Relaxed structures: V2MoO8

In V2MoO8, every V atom was replaced by Nb or Ta. Each began in the structure of V2MoO8, and the atoms and the lattice relaxed within its symmetry.

V2MoO8 (Cmm2), relaxed in SCAN (VASP):
{"group": "Cmm2", "cell": {"a": 3.655, "b": 19.176, "c": 4.038}, "sites": [["Mo", "2b", 0, 0.5, 0.9864], ["O", "2a", 0, 0, 0.0789], ["O", "2b", 0, 0.5, 0.5663], ["O", "4e", 0, 0.2091, 0.0388], ["O", "4e", 0, 0.3128, 0.5593], ["O", "4e", 0, 0.4021, 0.0553], ["V", "4e", 0, 0.3118, 0.9572]]}

Nb2MoO8 (Cmm2), unstable to distortion according to a learned potential, relaxed in SCAN (VASP):
{"group": "Cmm2", "cell": {"a": 3.788, "b": 20.748, "c": 3.962}, "sites": [["Mo", "2b", 0, 0.5, 0.0316], ["Nb", "4e", 0, 0.318, 0.9888], ["O", "2a", 0, 0, 0.9736], ["O", "2b", 0, 0.5, 0.4619], ["O", "4e", 0, 0.2102, 0.9484], ["O", "4e", 0, 0.3172, 0.4508], ["O", "4e", 0, 0.41, 0.9519]]}

Nb2MoO8 (Cmm2), unstable to distortion according to a learned potential, relaxed in PBEsol+U (SIESTA):
{"group": "Cmm2", "cell": {"a": 3.786, "b": 20.638, "c": 3.924}, "sites": [["Mo", "2b", 0, 0.5, 0.0203], ["Nb", "4e", 0, 0.3167, 0.9896], ["O", "2a", 0, 0, 0.9656], ["O", "2b", 0, 0.5, 0.4639], ["O", "4e", 0, 0.2104, 0.9513], ["O", "4e", 0, 0.3161, 0.455], ["O", "4e", 0, 0.4087, 0.9527]]}

Ta2MoO8 (Cmm2), unstable to distortion according to a learned potential, relaxed in SCAN (VASP):
{"group": "Cmm2", "cell": {"a": 3.775, "b": 20.539, "c": 3.904}, "sites": [["Mo", "2b", 0, 0.5, 0.0446], ["O", "2a", 0, 0, 0.9871], ["O", "2b", 0, 0.5, 0.4818], ["O", "4e", 0, 0.2099, 0.96], ["O", "4e", 0, 0.3166, 0.458], ["O", "4e", 0, 0.4089, 0.9691], ["Ta", "4e", 0, 0.3172, 0.9297]]}

Ta2MoO8 (Cmm2), unstable to distortion according to a learned potential, relaxed in PBEsol+U (SIESTA):
{"group": "Cmm2", "cell": {"a": 3.792, "b": 20.641, "c": 3.878}, "sites": [["Mo", "2b", 0, 0.5, 0.0284], ["O", "2a", 0, 0, 0.9783], ["O", "2b", 0, 0.5, 0.4784], ["O", "4e", 0, 0.2105, 0.9586], ["O", "4e", 0, 0.3162, 0.4574], ["O", "4e", 0, 0.4086, 0.9646], ["Ta", "4e", 0, 0.3167, 0.9503]]}

Nb2MoO8 (Cmm2), held on the lattice of V2MoO8, relaxed in SCAN (VASP):
{"group": "Cmm2", "cell": {"a": 3.655, "b": 19.177, "c": 4.039}, "sites": [["Mo", "2b", 0, 0.5, 0.0593], ["Nb", "4e", 0, 0.3175, 0.0153], ["O", "2a", 0, 0, 0.9929], ["O", "2b", 0, 0.5, 0.4762], ["O", "4e", 0, 0.2084, 0.932], ["O", "4e", 0, 0.3165, 0.4578], ["O", "4e", 0, 0.4108, 0.9042]]}

Nb2MoO8 (Cmm2), held on the lattice of V2MoO8, relaxed in PBEsol+U (SIESTA):
{"group": "Cmm2", "cell": {"a": 3.689, "b": 19.286, "c": 4.0}, "sites": [["Mo", "2b", 0, 0.5, 0.0511], ["Nb", "4e", 0, 0.3161, 0.0111], ["O", "2a", 0, 0, 0.989], ["O", "2b", 0, 0.5, 0.4793], ["O", "4e", 0, 0.2082, 0.9364], ["O", "4e", 0, 0.3148, 0.4566], ["O", "4e", 0, 0.4093, 0.9096]]}
